Relaxed structures: BiTaTe4

In BiTaTe4, every Ta atom was replaced by V, Nb or Sb. Each began in the structure of BiTaTe4, and the atoms and the lattice relaxed within its symmetry.

BiVTe4 (Pmn21), held on the lattice of BiTaTe4, spin-polarized, relaxed in PBE+D3(BJ) (GPAW):
{"group": "Pmn2_1", "cell": {"a": 3.868, "b": 7.464, "c": 12.682}, "sites": [["Bi", "2a", 0, 0.5938, 0.5045], ["Te", "2a", 0, 0.1687, 0.8707], ["Te", "2a", 0, 0.2469, 0.3797], ["Te", "2a", 0, 0.6161, 0.1471], ["Te", "2a", 0, 0.9497, 0.6318], ["V", "2a", 0, 0.8916, 0.0116]]}
